NbWOs6 (P-3m1)

NbWOs6 was modelled from WIr3 (P63/mmc) by making a 2 + 2 superlattice of W and Nb (0001) planes, then replacing Ir by Os.

How was it computed?
PBEsol: plane-wave DFT (VASP), gave the structure
PET-OMat-S: machine-learned potential, relaxed for itself

Computing times, on virtual CPUs of a shared Intel Xeon server
Method | k-points | One run
PBEsol (VASP) | 7×7×4 | 2.5 min on 4 CPUs
rMS-RPBEl (VASP) | 7×7×4 | 8.7 min on 2 CPUs
r2SCAN (VASP) | 7×7×4 | 8.6 min on 4 CPUs
PET-OMat-S | n/a | under 1 s on 1 CPU
One run is the wall time to compute the 16-atom cell from scratch, at fixed geometry with those k-points, plus any analysis of its bands, orbitals and charges, which differs between methods.

The density of states is a broadened average over interpolated bands, and can be 20% or more from the value at the Fermi level itself.

Where are the atoms?
The crystal is trigonal (P-3m1). Its primitive cell in POSCAR format:
NbWOs6
1.0
5.5184 0 0
-2.7592 4.7791 0
0 0 8.8101
Nb W Os
2 2 12
Direct
0.6667 0.3333 0.1286
0.3333 0.6667 0.3714
0.6667 0.3333 0.6216
0.3333 0.6667 0.8784
0.1648 0.3297 0.1219
0.1665 0.333 0.628
0.8352 0.6703 0.3781
0.8335 0.667 0.872
0.8352 0.1648 0.3781
0.8335 0.1665 0.872
0.1648 0.8352 0.1219
0.1665 0.8335 0.628
0.6703 0.8352 0.1219
0.667 0.8335 0.628
0.3297 0.1648 0.3781
0.333 0.1665 0.872

What does the calculation predict?
Method | Formation energy (eV/atom) | Volume per atom (Å³) | Bulk modulus (GPa) | Density of states within 0.4 eV of E_F (states/eV per atom)
PBEsol | −0.076 | 14.52 | n/a | 0.90
PET-OMat-S | −0.084 | 15.04 | 317 | n/a

It has no band gap in PBEsol, and the states at the Fermi level are mainly Os d.

What is known of its stability?
At 0 K, PET-OMat-S finds no imaginary vibration in a supercell of 64 atoms.